Computed properties of K2CuAuCl6 (I4/mmm)

The starting structure is a calculated one from the Open Quantum Materials Database.

How was it computed?
VASP relaxed the cell in HSE06, with PBE PAW potentials (Cl, K_sv, Cu, Au), a 500 eV cutoff, Gaussian smearing of 0.02 eV, 25% exact exchange screened at 0.2 1/Å, and energies, forces and stresses corrected to twice the k-points along each axis by r2SCAN's change. That geometry also served for TASK (GPAW). A copy was also relaxed with r2SCAN (VASP) and the machine-learned potential SevenNet-0.

Computing times, on virtual CPUs of a shared Intel Xeon server
Method | k-points | One run
HSE06 (VASP) | 3×3×3 | not given
r2SCAN (VASP) | 5×5×5 | not given
TASK (GPAW) | 5×5×5 | 17 min on 2 CPUs
r2SCAN0 (VASP) | 3×3×3 | not given
SevenNet-0 | n/a | under 1 s on 1 CPU
PBEsol+DMFT (w2dynamics) | 6×6×6 | not given
One run is the wall time to compute the 10-atom cell from scratch, at fixed geometry with those k-points, plus any analysis of its bands, orbitals and charges, which differs between methods. Semilocal runs correct the energies, forces and stresses of HSE06 (VASP) for a coarse k-mesh, and a single run's time leaves them out. DMFT's k-points and times are for primitive cells, which can have fewer atoms, and one run covers its bands and all the iterations of its loop.

A machine-learned potential finds that this structure, once disturbed, distorts and gains at least 11 meV per atom. TASK is a meta-GGA for band gaps, whose exchange depends strongly on the kinetic energy density, with LDA correlation. A review of the runs doubts the band gap from LDA (GPAW) and TASK (GPAW), as the result may owe much to the strain of another method's geometry. A review of the runs doubts the band gap from r2SCAN0 (VASP), as the step to a band edge, which was taken from another method's bands, may not hold here.

Where are the atoms?
{"space_group": "I4/mmm (No. 139)", "abc_angstrom": [7.178, 7.178, 10.698], "angles": [90, 90, 90], "sites": [["Cl", "4e", 0, 0, 0.2022], ["Cl", "8h", 0.2723, 0.2723, 0], ["K", "4d", 0, 0.5, 0.25], ["Cu", "2a", 0, 0, 0], ["Au", "2b", 0, 0, 0.5]]}

Cu has 6 Cl at 2.16 to 2.76 Å; Au has 4 Cl at 2.31 Å.

What is known of its stability?
At 0 K, SevenNet-0 finds it unstable, with imaginary vibration at the zone centre (down to 53i cm⁻¹).

What does the calculation predict?
Property | Method and value
Band gap (eV) | HSE06 gives 1.23, r2SCAN gives 0.22, TASK gives 0.54
Formation energy (eV/atom) | HSE06 gives −1.109, r2SCAN gives −1.253, SevenNet-0 gives −1.114
Volume per atom (Å³) | HSE06 gives 27.56, r2SCAN gives 25.71, SevenNet-0 gives 26.96

Dynamical mean-field theory (PBEsol+DMFT in w2dynamics; U = 9.4 eV and J = 0.98 eV on Cu d; a static U of 4 eV on Cl p) describes the paramagnet at 600 K. Such results depend on U and J, and a gap is typically 0.6 eV off. The paramagnet is an insulator, whose states are 10% Cu d just below the gap and 2% just above. It has a gap of about 1.8 eV and no large unscreened d moment.